Relaxed structures: MoC

One point defect at a time was put into MoC: C vacancy; Mo vacancy; N interstitial. The perfect cell has 36 atoms. Its lattice was held, and the atoms relaxed.

A neutral C vacancy in MoC (P-6m2), 36-atom cell, relaxed in r2SCAN:
{"group": "R3m", "cell": {"a": 8.731, "c": 16.91}, "sites": [["C", "3a", 0, 0, 0.0279], ["C", "3a", 0, 0, 0.1947], ["C", "3a", 0, 0, 0.361], ["C", "3a", 0, 0, 0.5283], ["C", "3a", 0, 0, 0.8602], ["C", "18c", 0.0011, 0.3339, 0.1944], ["C", "18c", 0.0035, 0.3361, 0.3611], ["Mo", "9b", 0.2219, 0.4437, 0.7779], ["Mo", "9b", 0.2219, 0.4438, 0.446], ["Mo", "9b", 0.2219, 0.4438, 0.6115], ["Mo", "9b", 0.222, 0.4441, 0.9448], ["Mo", "9b", 0.222, 0.111, 0.444], ["Mo", "9b", 0.2222, 0.1111, 0.6092]]}

A neutral C vacancy in MoC (P-6m2), 36-atom cell, relaxed in PBE:
{"group": "R3m", "cell": {"a": 8.745, "c": 16.956}, "sites": [["C", "3a", 0, 0, 0.0279], ["C", "3a", 0, 0, 0.1947], ["C", "3a", 0, 0, 0.361], ["C", "3a", 0, 0, 0.5284], ["C", "3a", 0, 0, 0.8601], ["C", "18c", 0.0011, 0.3339, 0.1945], ["C", "18c", 0.0034, 0.336, 0.3611], ["Mo", "9b", 0.2219, 0.4438, 0.7779], ["Mo", "9b", 0.2219, 0.4439, 0.4459], ["Mo", "9b", 0.2219, 0.4439, 0.6115], ["Mo", "9b", 0.222, 0.111, 0.444], ["Mo", "9b", 0.222, 0.4441, 0.9448], ["Mo", "9b", 0.2221, 0.1111, 0.6093]]}

A neutral Mo vacancy in MoC (P-6m2), 36-atom cell, relaxed in r2SCAN:
{"group": "R3m", "cell": {"a": 8.731, "c": 16.91}, "sites": [["C", "9b", 0.0968, 0.5484, 0.5808], ["C", "9b", 0.0985, 0.5492, 0.7532], ["C", "9b", 0.1097, 0.5548, 0.0814], ["C", "9b", 0.11, 0.555, 0.9164], ["C", "9b", 0.1105, 0.221, 0.5842], ["C", "9b", 0.1109, 0.2218, 0.7506], ["Mo", "3a", 0, 0, 0.1598], ["Mo", "3a", 0, 0, 0.3319], ["Mo", "3a", 0, 0, 0.4998], ["Mo", "3a", 0, 0, 0.6685], ["Mo", "3a", 0, 0, 0.8412], ["Mo", "18c", 0.0013, 0.3374, 0.6666], ["Mo", "18c", 0.0014, 0.3338, 0.1666]]}

A neutral N interstitial in MoC (P-6m2), 36-atom cell, relaxed in r2SCAN:
{"group": "R3m", "cell": {"a": 8.731, "c": 16.91}, "sites": [["C", "3a", 0, 0, 0.0297], ["C", "3a", 0, 0, 0.1945], ["C", "3a", 0, 0, 0.3611], ["C", "3a", 0, 0, 0.5226], ["C", "3a", 0, 0, 0.7325], ["C", "3a", 0, 0, 0.8671], ["C", "18c", 0.0032, 0.3363, 0.8625], ["C", "18c", 0.0035, 0.3338, 0.3619], ["Mo", "9b", 0.2168, 0.4336, 0.4509], ["Mo", "9b", 0.2176, 0.4353, 0.2737], ["Mo", "9b", 0.2218, 0.4436, 0.1102], ["Mo", "9b", 0.2221, 0.1111, 0.9472], ["Mo", "9b", 0.2221, 0.4443, 0.7787], ["Mo", "9b", 0.2222, 0.1111, 0.2785], ["N", "3a", 0, 0, 0.6574]]}

A neutral N interstitial in MoC (P-6m2), 36-atom cell, relaxed in PBE:
{"group": "R3m", "cell": {"a": 8.745, "c": 16.956}, "sites": [["C", "3a", 0, 0, 0.0297], ["C", "3a", 0, 0, 0.1945], ["C", "3a", 0, 0, 0.3612], ["C", "3a", 0, 0, 0.5228], ["C", "3a", 0, 0, 0.7325], ["C", "3a", 0, 0, 0.8668], ["C", "18c", 0.0032, 0.3336, 0.362], ["C", "18c", 0.0033, 0.3363, 0.8625], ["Mo", "9b", 0.2167, 0.4333, 0.4509], ["Mo", "9b", 0.2175, 0.435, 0.2738], ["Mo", "9b", 0.2218, 0.4435, 0.1103], ["Mo", "9b", 0.2221, 0.4442, 0.7786], ["Mo", "9b", 0.2221, 0.1111, 0.9471], ["Mo", "9b", 0.2222, 0.1111, 0.2786], ["N", "3a", 0, 0, 0.6573]]}
